Relaxed structures: VO2

The amount of F in VO2 was varied, by putting it in place of one O atom in cells of 24, 12 and 6 atoms. In each cell the atoms and the lattice relaxed.

F substituting for O in VO2 (P42/mnm), 6.25% F, spin-polarized, relaxed in PBEsol:
{"group": "Imm2", "cell": {"a": 6.37, "b": 11.326, "c": 6.481}, "sites": [["F", "2a", 0, 0, 0.3017], ["O", "2a", 0, 0, 0.6907], ["O", "2b", 0, 0.5, 0.2999], ["O", "2b", 0, 0.5, 0.7003], ["O", "4d", 0, 0.2496, 0.2992], ["O", "4d", 0, 0.251, 0.7052], ["O", "8e", 0.1994, 0.124, 0], ["O", "8e", 0.2027, 0.3758, 0.001], ["V", "2a", 0, 0, 0.9699], ["V", "2b", 0, 0.5, 0.9916], ["V", "4d", 0, 0.1387, 0.5121], ["V", "4d", 0, 0.2504, 0.008], ["V", "4d", 0, 0.3779, 0.4965]]}

F substituting for O in VO2 (P42/mnm), 12.5% F, spin-polarized, relaxed in PBEsol:
12
Lattice="-0.0662 -4.5596 2.8479 4.5596 0.0662 -2.8479 0.0662 4.5596 2.8479" pbc="T T T"
O 3.664 0.973 -1.446
O 3.214 -1.279 0
F 1.398 1.398 0
O 3.191 3.191 0
V 4.479 4.479 0
V 2.289 -2.204 1.308
O 0.907 -0.896 1.402
O 3.664 0.973 1.446
V 2.355 2.355 1.54
V 0.034 0.034 2.848
O 1.388 1.388 2.848
O 0.907 -0.896 4.294

F substituting for O in VO2 (P42/mnm), 25% F, spin-polarized, relaxed in PBEsol:
6
Lattice="0 0 -2.8578 -0.1341 -4.6148 0 -4.6148 -0.1341 0" pbc="T T T"
O -1.04 -3.712 -1.429
V -2.279 -2.279 -1.429
O -3.712 -1.04 -1.429
F -3.326 -3.326 0
O -1.413 -1.413 0
V -0.103 -0.103 0
